Cs6CoZnCl10 (I-42m)

The starting structure is that of Cs3ZnCl5 (I4/mcm), with half of the Zn replaced by Co in one ordered arrangement.

Structure relaxed by PBEsol in the program VASP. Also run on that structure: TPSS (Quantum ESPRESSO). Relaxed separately: the machine-learned potential PET-OMat-S.

Computing times, on virtual CPUs of a shared server
Method | k-points | One run
PBEsol (VASP) | 4×4×4 | not given
TPSS (Quantum ESPRESSO) | 4×4×4 | 40 min on 16 CPUs
PET-OMat-S | n/a | under 1 s on 1 CPU
One run is the wall time to compute the 18-atom cell from scratch, at fixed geometry with those k-points, plus any analysis of its bands, orbitals and charges, which differs between methods.

The spins were started parallel, and another order may lie lower.

Band gap (eV): PBEsol gives 0.99, TPSS gives 1.86
Formation energy (eV/atom): PBEsol gives −1.699, PET-OMat-S gives −1.834
Spin moment per atom (μB): PBEsol gives 0.17, TPSS gives 0.17
Volume per atom (Å³): PBEsol gives 33.05, PET-OMat-S gives 36.60
Bulk modulus (GPa): PET-OMat-S gives 11

In PBEsol the valence edge is mainly Co d; the conduction edge is mainly Co d. In Quantum ESPRESSO, PBEsol gives a band gap of 0.86 eV.

At 0 K, PET-OMat-S finds no imaginary vibration at the zone centre.

The crystal is tetragonal (I-42m). Its primitive cell in extended XYZ format, in Å:
18
Lattice="0 7.1443 -6.4528 0 7.1443 6.4528 6.4528 -7.1443 0" pbc="T T T"
Cl 0 8.46 -1.788
Cl 0 8.46 1.788
Cl 0 5.813 -4.634
Cl 3.226 3.572 -3.226
Cl 4.634 8.475 0
Cl 1.788 5.828 0
Cl 1.819 1.331 0
Cl 0 5.813 4.634
Cl 4.664 -1.316 0
Cl 3.226 3.572 3.226
Co 0 7.144 0
Zn 0 0 0
Cs 2.114 10.723 0
Cs 0 3.566 2.114
Cs 3.226 0 3.226
Cs 4.339 3.579 0
Cs 3.226 0 -3.226
Cs 0 3.566 -2.114

Zn has 4 Cl at 2.25 Å; Co has 4 Cl at 2.22 Å.